Crystal record: Y4AuZn (P4/mmm)

This crystal was built from Y4AgZn (P4/mmm) by replacing Ag by Au.

VASP relaxed the cell in r2SCAN, with PBE PAW potentials (Zn, Y_sv, Au), a 500 eV cutoff, Gaussian smearing of 0.1 eV. That geometry also served for the hybrid HSE06 (VASP). A copy was also relaxed with PBEsol (VASP) and the machine-learned potential MACE-MPA-0.

Computing times, on virtual CPUs of a shared Intel Xeon server
Method | k-points | One run
r2SCAN (VASP) | 11×11×3 | not given
r2SCAN (GPAW) | 11×11×3 | 2.6 min on 6 CPUs
PBEsol (VASP) | 11×11×3 | not given
SCAN (VASP) | 11×11×3 | not given
OFR2 (VASP) | 11×11×3 | not given
HSE06 (VASP) | 12×12×4 | not given
MACE-MPA-0 | n/a | under 1 s on 1 CPU
One run is the wall time to compute the 6-atom cell from scratch, at fixed geometry with those k-points, plus any analysis of its bands, orbitals and charges, which differs between methods. HSE06 (VASP) takes its exact exchange from every second k-point along each axis.

HSE06 tends to make a metal's bands too wide and its moments too large, so a GGA is often nearer to measurement. The density of states is a broadened average over interpolated bands, and can be 20% or more from the value at the Fermi level itself.

Method | Formation energy (eV/atom) | Volume per atom (Å³) | Bulk modulus (GPa) | Density of states at E_F (states/eV per atom)
r2SCAN | −0.428 | 26.89 | n/a | 1.28
HSE06 | n/a | n/a | n/a | 0.74
PBEsol | −0.378 | 25.41 | n/a | 1.52
MACE-MPA-0 | −0.388 | 26.91 | 53 | n/a

It has no band gap in r2SCAN, and the states at the Fermi level are mainly Y d. It has none in HSE06 either.

At 0 K, MACE-MPA-0 finds no imaginary vibration in a supercell of 24 atoms.

The crystal is tetragonal (P4/mmm). Its primitive cell in POSCAR format:
Y4AuZn
1.0
3.5709 0 0
0 3.5709 0
0 0 12.6514
Zn Y Au
1 4 1
Direct
0.5 0.5 0.5
0 0 0.3636
0 0 0.6364
0.5 0.5 0.1401
0.5 0.5 0.8599
0 0 0